Triclinic AsPTe2S4 from first principles

This crystal was built from AsTeS2 (P1) by making a 1 + 1 superlattice of As and P (100) planes (on the ordered crystal's own axes).

The geometry is from PBEsol (VASP, 370 eV cutoff). Single-point runs followed with the hybrid HSE06 (VASP), MVS (VASP) and r2SCAN (GPAW).

Computing times, on virtual CPUs of a shared AMD EPYC server
Method | k-points | One run
PBEsol (VASP) | 6×4×3 | not given
MVS (VASP) | 6×4×3 | not given
r2SCAN (GPAW) | 6×4×3 | 3 min on 6 CPUs
HSE06 (VASP) | 3×2×2 | not given
B3LYP (PySCF) | 3×2×2 | not given
One run is the wall time to compute the 8-atom cell from scratch, at fixed geometry with those k-points, plus any analysis of its bands, orbitals and charges, which differs between methods.

Spin-orbit coupling is left out of the properties listed below, though the crystal holds Te. The formation energy's elemental references include orthorhombic P and the S8 molecule. MVS is the meta-GGA “made very simple”, a forerunner of SCAN.

Triclinic, P1 (No. 1), with a = 4.762 Å, b = 5.891 Å, c = 8.527 Å, α = 85.5°, β = 75.5°, γ = 76.0°
S (0.694, 0.550, 0.322), (0.912, 0.670, 0.940), (0.191, 0.969, 0.172), (0.275, 0.068, 0.805)
P (0.916, 0.015, 0.002)
As (0.479, 0.598, 0.109)
Te (0.103, 0.054, 0.562), (0.287, 0.568, 0.559)

As has 3 S at 2.27 to 2.31 Å; P has 3 S at 2.14 Å.

Property | Method and value
Band gap (eV) | PBEsol gives 0.79, HSE06 gives 1.61, MVS gives 1.43, r2SCAN gives 1.05
Formation energy (eV/atom) | PBEsol gives −0.022
Volume per atom (Å³) | PBEsol gives 28.08
Harmonic-mean electron mass (m_e) | PBEsol gives 0.320

In PBEsol the gap is nearly direct; the valence edge is mainly Te p and S p. The hybrid B3LYP in the program PySCF disagrees on the band gap, giving 2.02 eV. The machine-learned potential PET-OMat-S has no result, as it relaxes the crystal to another structure.